Relaxed structures: Pt9AlSn2

In Pt9AlSn2, every Pt atom was replaced by Ni, Pd or Au. Each began in the structure of Pt9AlSn2, and the atoms and the lattice relaxed within its symmetry.

Pt9AlSn2 (P4/mmm), relaxed in PBEsol (VASP):
{"group": "P4/mmm", "cell": {"a": 3.962, "c": 11.898}, "sites": [["Al", "1c", 0.5, 0.5, 0], ["Pt", "1a", 0, 0, 0], ["Pt", "2e", 0, 0.5, 0.5], ["Pt", "2g", 0, 0, 0.3299], ["Pt", "4i", 0, 0.5, 0.1574], ["Sn", "2h", 0.5, 0.5, 0.3279]]}

Pt9AlSn2 (P4/mmm), relaxed in N12 (VASP):
{"group": "P4/mmm", "cell": {"a": 3.969, "c": 11.926}, "sites": [["Al", "1c", 0.5, 0.5, 0], ["Pt", "1a", 0, 0, 0], ["Pt", "2e", 0, 0.5, 0.5], ["Pt", "2g", 0, 0, 0.3298], ["Pt", "4i", 0, 0.5, 0.1572], ["Sn", "2h", 0.5, 0.5, 0.3278]]}

Ni9AlSn2 (P4/mmm), relaxed in N12 (VASP):
{"group": "P4/mmm", "cell": {"a": 3.647, "c": 10.786}, "sites": [["Al", "1c", 0.5, 0.5, 0], ["Ni", "1a", 0, 0, 0], ["Ni", "2e", 0, 0.5, 0.5], ["Ni", "2g", 0, 0, 0.3289], ["Ni", "4i", 0, 0.5, 0.1552], ["Sn", "2h", 0.5, 0.5, 0.3271]]}

Pd9AlSn2 (P4/mmm), relaxed in PBEsol (VASP):
{"group": "P4/mmm", "cell": {"a": 3.944, "c": 11.746}, "sites": [["Al", "1c", 0.5, 0.5, 0], ["Pd", "1a", 0, 0, 0], ["Pd", "2e", 0, 0.5, 0.5], ["Pd", "2g", 0, 0, 0.33], ["Pd", "4i", 0, 0.5, 0.1581], ["Sn", "2h", 0.5, 0.5, 0.3285]]}

Pd9AlSn2 (P4/mmm), relaxed in N12 (VASP):
{"group": "P4/mmm", "cell": {"a": 3.958, "c": 11.81}, "sites": [["Al", "1c", 0.5, 0.5, 0], ["Pd", "1a", 0, 0, 0], ["Pd", "2e", 0, 0.5, 0.5], ["Pd", "2g", 0, 0, 0.3299], ["Pd", "4i", 0, 0.5, 0.1582], ["Sn", "2h", 0.5, 0.5, 0.3286]]}

Au9AlSn2 (P4/mmm), unstable to distortion according to a learned potential, relaxed in PBEsol (VASP):
{"group": "P4/mmm", "cell": {"a": 4.134, "c": 12.517}, "sites": [["Al", "1c", 0.5, 0.5, 0], ["Au", "1a", 0, 0, 0], ["Au", "2e", 0, 0.5, 0.5], ["Au", "2g", 0, 0, 0.324], ["Au", "4i", 0, 0.5, 0.153], ["Sn", "2h", 0.5, 0.5, 0.3307]]}

Au9AlSn2 (P4/mmm), unstable to distortion according to a learned potential, relaxed in N12 (VASP):
{"group": "P4/mmm", "cell": {"a": 4.159, "c": 12.564}, "sites": [["Al", "1c", 0.5, 0.5, 0], ["Au", "1a", 0, 0, 0], ["Au", "2e", 0, 0.5, 0.5], ["Au", "2g", 0, 0, 0.3249], ["Au", "4i", 0, 0.5, 0.1536], ["Sn", "2h", 0.5, 0.5, 0.3302]]}

Ni9AlSn2 (P4/mmm), held on the lattice of Pt9AlSn2, spin-polarized, relaxed in r2SCAN (VASP):
{"group": "P4/mmm", "cell": {"a": 3.983, "c": 11.963}, "sites": [["Al", "1c", 0.5, 0.5, 0], ["Ni", "1a", 0, 0, 0], ["Ni", "2e", 0, 0.5, 0.5], ["Ni", "2g", 0, 0, 0.3374], ["Ni", "4i", 0, 0.5, 0.1483], ["Sn", "2h", 0.5, 0.5, 0.3247]]}

Ni9AlSn2 (P4/mmm), held on the lattice of Pt9AlSn2, spin-polarized, relaxed in PBEsol (VASP):
{"group": "P4/mmm", "cell": {"a": 3.962, "c": 11.898}, "sites": [["Al", "1c", 0.5, 0.5, 0], ["Ni", "1a", 0, 0, 0], ["Ni", "2e", 0, 0.5, 0.5], ["Ni", "2g", 0, 0, 0.3357], ["Ni", "4i", 0, 0.5, 0.1498], ["Sn", "2h", 0.5, 0.5, 0.3267]]}

Ni9AlSn2 (P4/mmm), held on the lattice of Pt9AlSn2, spin-polarized, relaxed in N12 (VASP):
{"group": "P4/mmm", "cell": {"a": 3.969, "c": 11.926}, "sites": [["Al", "1c", 0.5, 0.5, 0], ["Ni", "1a", 0, 0, 0], ["Ni", "2e", 0, 0.5, 0.5], ["Ni", "2g", 0, 0, 0.3357], ["Ni", "4i", 0, 0.5, 0.1497], ["Sn", "2h", 0.5, 0.5, 0.3267]]}
